Relaxed structures: Cd6SSe5

In Cd6SSe5, every Cd atom was replaced by Mg, Zn or Hg. Each began in the structure of Cd6SSe5, and the atoms and the lattice relaxed within its symmetry.

Mg6SSe5 (P3m1), relaxed in PBEsol:
{"group": "P3m1", "cell": {"a": 4.187, "c": 20.177}, "sites": [["Mg", "1a", 0, 0, 0.1673], ["Mg", "1a", 0, 0, 0.5061], ["Mg", "1a", 0, 0, 0.8286], ["Mg", "1c", "2/3", "1/3", 0.3366], ["Mg", "1c", "2/3", "1/3", 0.6594], ["Mg", "1c", "2/3", "1/3", 0.9979], ["S", "1a", 0, 0, 0.6271], ["Se", "1a", 0, 0, 0.2951], ["Se", "1a", 0, 0, 0.9564], ["Se", "1c", "2/3", "1/3", 0.1257], ["Se", "1c", "2/3", "1/3", 0.4644], ["Se", "1c", "2/3", "1/3", 0.7871]]}
